Relaxed structures: CoNiSi2

The amount of Zn in CoNiSi2 was varied, by putting it in place of one Ni atom in cells of 32 and 16 atoms. In each cell the atoms and the lattice relaxed.

Zn substituting for Ni in CoNiSi2 (Pmn21), 12.5% Zn, relaxed in PBEsol (VASP):
32
Lattice="-5.1594 0 -5.6953 5.1765 0 -5.7108 5.168 -6.3786 -0.0077" pbc="T T T"
Co -0.002 -0.834 -10.322
Ni 2.576 -3.987 -9.639
Si 6.044 -5.676 -8.971
Si 0.955 -2.394 -8.993
Si 4.284 -3.987 -8.141
Si -1.039 -0.815 -8.124
Co 2.637 -5.471 -7.47
Co 7.79 -5.458 -7.469
Co 2.637 -2.503 -7.47
Ni 5.241 -5.644 -6.819
Ni 0.049 -2.284 -6.774
Ni 5.241 -2.329 -6.819
Si 1.541 -3.987 -6.209
Si -3.448 -0.808 -6.187
Si 1.72 -0.787 -6.195
Si 6.783 -3.987 -6.087
Si 3.587 -5.627 -5.353
Si 3.587 -2.346 -5.353
Si 8.738 -5.576 -5.266
Si -1.598 -2.397 -5.251
Co 0.013 -3.987 -4.583
Co 5.096 -3.987 -4.599
Co -0.01 -0.761 -4.619
Ni -2.627 -0.775 -3.966
Ni 2.54 -0.82 -3.974
Zn 2.531 -3.987 -3.844
Si 6.115 -5.579 -3.298
Si 0.868 -2.297 -3.261
Si -1.048 -0.78 -2.421
Si 4.338 -3.987 -2.309
Co 2.613 -2.516 -1.758
Ni 5.209 -5.689 -1.079

Zn substituting for Ni in CoNiSi2 (Pmn21), 25% Zn, relaxed in PBEsol (VASP):
16
Lattice="-5.1062 3.3245 0.0151 5.1062 3.3245 -0.0151 0.0167 -3.3245 -5.6118" pbc="T T T"
Si -1.545 0.728 -5.192
Si 3.561 0.934 -5.207
Co 0.073 -0.831 -4.546
Co -0.108 2.493 -4.549
Ni 2.506 2.493 -3.866
Zn -2.611 2.493 -3.801
Si 0.851 0.904 -3.256
Si 0.851 4.083 -3.256
Si 4.154 2.493 -2.373
Si -0.864 2.493 -2.232
Co 2.596 0.774 -1.745
Co -2.51 0.889 -1.729
Ni 0.071 0.78 -1.066
Ni 0.071 4.207 -1.066
Si 1.62 2.493 -0.616
Si -3.478 2.493 -0.412
